Crystal record: Cs4BiNbBr9Cl3 (Cm)

Cs4BiNbBr9Cl3 was derived from Cs4BiNbI12 (R-3m; itself made from Cs2SnI6 by substitution) by replacing I by Br, then replacing 25% of the Br by Cl in an ordered pattern.

How was it computed?
PBE: plane-wave DFT (our DFT code), gave the structure
HSE06@PBE: hybrid DFT (GPAW), at the PBE geometry

Computing times, on virtual CPUs of a shared Intel Xeon (Granite Rapids) server
Method | k-points | One run
PBE (our DFT code) | 3×3×3 | 5.8 min on 1 CPU
HSE06@PBE (GPAW) | 2×2×2 | not given
One run is the wall time to compute the 18-atom cell from scratch, at fixed geometry with those k-points, plus any analysis of its bands, orbitals and charges, which differs between methods.

Spin-orbit coupling is left out of the properties listed below, though the crystal holds Bi. The formation energy's elemental references include the Br2 molecule. In PBE, the valence edge lies off the points of symmetry and was only roughly located, which at times puts the hole mass 10% or more off.

What does the calculation predict?
Band gap (eV): PBE gives 0.50, HSE06@PBE gives 1.65
Formation energy (eV/atom): PBE gives −1.464
Volume per atom (Å³): PBE gives 40.69
Harmonic-mean hole mass (m_e): PBE gives 2.44

In PBE the gap is indirect; the valence edge is mainly Br p; the conduction edge is mainly Nb d. The machine-learned potential MACE-MPA-0 has no result, as it relaxes the crystal to another structure.

What is known of its stability?
Its PBE energy of mixing from Cs4BiNbBr12 and Cs4BiNbCl12 in the R-3m structure is +4 meV/atom.

Where are the atoms?
The crystal is monoclinic (Cm). Its primitive cell in fractional coordinates:
a, b, c = 7.99, 8.059, 13.93 Å; α, β, γ = 106.82°, 91.01°, 59.71°
Nb 0.0025 0.9977 0.9979
Cl 0.3113 0.79 0.8912
Cl 0.1406 0.24 0.6207
Cl 0.8604 0.7601 0.3805
Br 0.6244 0.7537 0.6323
Br 0.8802 0.2283 0.8883
Br 0.6244 0.2542 0.6323
Br 0.8802 0.7798 0.8883
Br 0.1246 0.7683 0.1082
Br 0.3757 0.2463 0.3687
Br 0.6702 0.2208 0.1118
Br 0.1246 0.2153 0.1082
Br 0.3757 0.7467 0.3687
Cs 0.3688 0.234 0.8368
Cs 0.1334 0.7279 0.5892
Cs 0.8681 0.2719 0.4119
Cs 0.6348 0.7649 0.1646
Bi 0.5003 0.0001 0.5006